Relaxed structures: Pd2Cu

In Pd2Cu, one Cu atom in 9 was replaced by Fe, Zn or Ag. All runs used one cell of 27 atoms, in which the atoms and the lattice relaxed.

Pd2Cu (I4/mmm), relaxed in HISS:
{"group": "I4/mmm", "cell": {"a": 2.729, "c": 11.263}, "sites": [["Cu", "2a", 0, 0, 0], ["Pd", "4e", 0, 0, 0.3405]]}

Pd2Cu (I4/mmm), relaxed in HSE06:
{"group": "I4/mmm", "cell": {"a": 2.73, "c": 11.258}, "sites": [["Cu", "2a", 0, 0, 0], ["Pd", "4e", 0, 0, 0.3403]]}

Fe substituting for Cu in Pd2Cu (I4/mmm), 1 in 9, spin-polarized, relaxed in r2SCAN:
{"group": "I4/mmm", "cell": {"a": 8.266, "c": 10.95}, "sites": [["Cu", "8h", 0.1644, 0.1644, 0.5], ["Cu", "8i", 0, 0.3388, 0], ["Fe", "2a", 0, 0, 0], ["Pd", "4e", 0, 0, 0.3383], ["Pd", "16m", 0.1667, 0.1667, 0.1555], ["Pd", "16n", 0, 0.3323, 0.3401]]}

Fe substituting for Cu in Pd2Cu (I4/mmm), 1 in 9, spin-polarized, relaxed in PBEsol:
{"group": "I4/mmm", "cell": {"a": 8.179, "c": 10.941}, "sites": [["Cu", "8h", 0.1653, 0.1653, 0.5], ["Cu", "8i", 0, 0.3366, 0], ["Fe", "2a", 0, 0, 0], ["Pd", "4e", 0, 0, 0.3387], ["Pd", "16m", 0.1665, 0.1665, 0.1573], ["Pd", "16n", 0, 0.3327, 0.3397]]}

Zn substituting for Cu in Pd2Cu (I4/mmm), 1 in 9, relaxed in r2SCAN:
{"group": "I4/mmm", "cell": {"a": 8.254, "c": 10.985}, "sites": [["Cu", "8h", 0.1646, 0.1646, 0.5], ["Cu", "8i", 0, 0.3384, 0], ["Pd", "4e", 0, 0, 0.3385], ["Pd", "16m", 0.1673, 0.1673, 0.1567], ["Pd", "16n", 0, 0.3324, 0.3402], ["Zn", "2a", 0, 0, 0]]}

Zn substituting for Cu in Pd2Cu (I4/mmm), 1 in 9, relaxed in PBEsol:
{"group": "I4/mmm", "cell": {"a": 8.194, "c": 10.917}, "sites": [["Cu", "8h", 0.1646, 0.1646, 0.5], ["Cu", "8i", 0, 0.3382, 0], ["Pd", "4e", 0, 0, 0.3378], ["Pd", "16m", 0.1674, 0.1674, 0.1576], ["Pd", "16n", 0, 0.3324, 0.3394], ["Zn", "2a", 0, 0, 0]]}

Zn substituting for Cu in Pd2Cu (I4/mmm), 1 in 9, relaxed in HISS:
{"group": "I4/mmm", "cell": {"a": 8.265, "c": 11.082}, "sites": [["Cu", "8h", 0.1641, 0.1641, 0.5], ["Cu", "8i", 0, 0.3387, 0], ["Pd", "4e", 0, 0, 0.3374], ["Pd", "16m", 0.1671, 0.1671, 0.1565], ["Pd", "16n", 0, 0.3323, 0.3395], ["Zn", "2a", 0, 0, 0]]}

Zn substituting for Cu in Pd2Cu (I4/mmm), 1 in 9, relaxed in HSE06:
{"group": "I4/mmm", "cell": {"a": 8.263, "c": 11.098}, "sites": [["Cu", "8h", 0.1643, 0.1643, 0.5], ["Cu", "8i", 0, 0.3385, 0], ["Pd", "4e", 0, 0, 0.3373], ["Pd", "16m", 0.1673, 0.1673, 0.1571], ["Pd", "16n", 0, 0.3323, 0.3393], ["Zn", "2a", 0, 0, 0]]}

Ag substituting for Cu in Pd2Cu (I4/mmm), 1 in 9, relaxed in r2SCAN:
{"group": "I4/mmm", "cell": {"a": 8.201, "c": 11.269}, "sites": [["Ag", "2a", 0, 0, 0], ["Cu", "8h", 0.1684, 0.1684, 0.5], ["Cu", "8i", 0, 0.3342, 0], ["Pd", "4e", 0, 0, 0.3433], ["Pd", "16m", 0.1687, 0.1687, 0.1636], ["Pd", "16n", 0, 0.3341, 0.342]]}

Ag substituting for Cu in Pd2Cu (I4/mmm), 1 in 9, relaxed in PBEsol:
{"group": "I4/mmm", "cell": {"a": 8.144, "c": 11.177}, "sites": [["Ag", "2a", 0, 0, 0], ["Cu", "8h", 0.1681, 0.1681, 0.5], ["Cu", "8i", 0, 0.3342, 0], ["Pd", "4e", 0, 0, 0.3421], ["Pd", "16m", 0.1686, 0.1686, 0.164], ["Pd", "16n", 0, 0.3341, 0.3411]]}

Ag substituting for Cu in Pd2Cu (I4/mmm), 1 in 9, relaxed in HISS:
{"group": "I4/mmm", "cell": {"a": 8.196, "c": 11.415}, "sites": [["Ag", "2a", 0, 0, 0], ["Cu", "8h", 0.168, 0.168, 0.5], ["Cu", "8i", 0, 0.3345, 0], ["Pd", "4e", 0, 0, 0.3425], ["Pd", "16m", 0.1686, 0.1686, 0.1635], ["Pd", "16n", 0, 0.3339, 0.3412]]}

Ag substituting for Cu in Pd2Cu (I4/mmm), 1 in 9, relaxed in HSE06:
{"group": "I4/mmm", "cell": {"a": 8.2, "c": 11.409}, "sites": [["Ag", "2a", 0, 0, 0], ["Cu", "8h", 0.168, 0.168, 0.5], ["Cu", "8i", 0, 0.3345, 0], ["Pd", "4e", 0, 0, 0.3422], ["Pd", "16m", 0.1686, 0.1686, 0.1638], ["Pd", "16n", 0, 0.3339, 0.341]]}
